Relaxed structures: K2TiNbO6

One point defect at a time was put into K2TiNbO6: O vacancy (site 4 of 4); K vacancy (site 1 of 2). The perfect cell has 30 atoms. Its lattice was held, and the atoms relaxed.

K2TiNbO6 (P4mm), spin-polarized, relaxed in r2SCAN:
{"group": "P4mm", "cell": {"a": 3.96, "c": 8.045}, "sites": [["K", "1b", 0.5, 0.5, 0.0416], ["K", "1b", 0.5, 0.5, 0.53], ["Nb", "1a", 0, 0, 0.7787], ["O", "1a", 0, 0, 0.0482], ["O", "1a", 0, 0, 0.5468], ["O", "2c", 0, 0.5, 0.2917], ["O", "2c", 0, 0.5, 0.7962], ["Ti", "1a", 0, 0, 0.2763]]}

K2TiNbO6 (P4mm), spin-polarized, relaxed in PBEsol (doubtful):
{"group": "P4mm", "cell": {"a": 3.952, "c": 7.947}, "sites": [["K", "1b", 0.5, 0.5, 0.0447], ["K", "1b", 0.5, 0.5, 0.5298], ["Nb", "1a", 0, 0, 0.7828], ["O", "1a", 0, 0, 0.0445], ["O", "1a", 0, 0, 0.5437], ["O", "2c", 0, 0.5, 0.2912], ["O", "2c", 0, 0.5, 0.7943], ["Ti", "1a", 0, 0, 0.2808]]}

A neutral O vacancy (site 4 of 4) in K2TiNbO6 (P4mm), 30-atom cell, spin-polarized, relaxed in r2SCAN:
29
Lattice="-3.96 -3.96 0 0 0 -8.0451 7.92 -3.96 0" pbc="T T T"
O 4.05 -4.041 -7.839
O -0.079 -3.872 -7.839
O -0.048 -0.05 -7.755
K 1.964 -5.871 -7.635
K -2.024 -2.025 -7.602
K 2.051 -1.998 -7.635
Ti -0.097 -0.099 -5.89
O 1.984 -3.99 -5.762
O 3.931 -1.977 -5.762
O 3.994 -6.156 -5.581
O 5.938 -3.979 -5.641
O -2.195 -3.928 -5.581
Ti 0.167 -3.919 -5.56
Ti 4.003 -3.794 -5.56
O -0.017 -1.984 -5.641
O 0.041 -3.992 -3.756
O 3.929 -3.92 -3.756
K -1.997 -1.999 -3.753
K 1.991 -5.881 -3.738
K 2.041 -1.971 -3.738
O 5.99 -3.983 -1.894
O -0.021 -1.931 -1.894
O 3.945 -6.013 -1.841
O -2.051 -3.977 -1.841
O 0.01 -5.942 -1.7
O 1.98 -3.951 -1.7
Nb 0.042 -3.922 -1.645
Nb 4 -3.92 -1.645
Nb -3.949 -3.951 -1.535

A neutral O vacancy (site 4 of 4) in K2TiNbO6 (P4mm), 30-atom cell, spin-polarized, relaxed in PBEsol (doubtful):
29
Lattice="-3.9523 -3.9523 0 0 0 -7.9472 7.9045 -3.9523 0" pbc="T T T"
O 4.036 -4.055 -7.717
O -0.101 -3.87 -7.717
O -0.006 -0.008 -7.645
K 1.949 -5.864 -7.541
K -1.975 -1.977 -7.515
K 2.042 -2.005 -7.541
Ti -3.932 -3.934 -5.788
O 1.935 -3.949 -5.694
O 3.958 -2.019 -5.694
O 5.949 -3.991 -5.555
O -0.037 -1.957 -5.555
O 3.916 -6.057 -5.543
O -2.103 -3.99 -5.543
Ti 0.092 -3.897 -5.521
Ti 4.009 -3.862 -5.521
K 1.952 -5.866 -3.7
O 0.014 -3.991 -3.698
O 3.915 -3.94 -3.698
K -1.992 -1.994 -3.712
K 2.041 -2.002 -3.7
O 5.977 -3.979 -1.856
O -0.025 -1.929 -1.856
O 3.934 -6.001 -1.837
O -2.047 -3.972 -1.837
O 1.97 -3.951 -1.671
O 3.955 -1.984 -1.671
Nb 0.028 -3.923 -1.634
Nb 3.983 -3.926 -1.634
Nb -3.939 -3.941 -1.521

A neutral K vacancy (site 1 of 2) in K2TiNbO6 (P4mm), 30-atom cell, spin-polarized, relaxed in r2SCAN:
{"group": "Cmm2", "cell": {"a": 5.6, "b": 16.801, "c": 8.045}, "sites": [["K", "2b", 0, 0.5, 0.0414], ["K", "4e", 0, 0.1656, 0.5303], ["K", "4e", 0, 0.1682, 0.04], ["Nb", "2a", 0, 0, 0.7711], ["Nb", "4e", 0, 0.3352, 0.7745], ["O", "2a", 0, 0, 0.0528], ["O", "2a", 0, 0, 0.5436], ["O", "4c", 0.25, 0.25, 0.2919], ["O", "4c", 0.25, 0.25, 0.7944], ["O", "4e", 0, 0.3325, 0.5434], ["O", "4e", 0, 0.3335, 0.0514], ["O", "8f", 0.2472, 0.0841, 0.7992], ["O", "8f", 0.2487, 0.0836, 0.2897], ["Ti", "2a", 0, 0, 0.2822], ["Ti", "4e", 0, 0.3389, 0.2821]]}

A neutral K vacancy (site 1 of 2) in K2TiNbO6 (P4mm), 30-atom cell, spin-polarized, relaxed in PBEsol:
{"group": "Cmm2", "cell": {"a": 5.589, "b": 16.768, "c": 7.947}, "sites": [["K", "2b", 0, 0.5, 0.0438], ["K", "4e", 0, 0.1656, 0.5301], ["K", "4e", 0, 0.1679, 0.0429], ["Nb", "2a", 0, 0, 0.7744], ["Nb", "4e", 0, 0.335, 0.7787], ["O", "2a", 0, 0, 0.0487], ["O", "2a", 0, 0, 0.5417], ["O", "4c", 0.25, 0.25, 0.2915], ["O", "4c", 0.25, 0.25, 0.794], ["O", "4e", 0, 0.332, 0.5417], ["O", "4e", 0, 0.3332, 0.0476], ["O", "8f", 0.2474, 0.0841, 0.7981], ["O", "8f", 0.2486, 0.0837, 0.2893], ["Ti", "2a", 0, 0, 0.2834], ["Ti", "4e", 0, 0.3377, 0.2841]]}
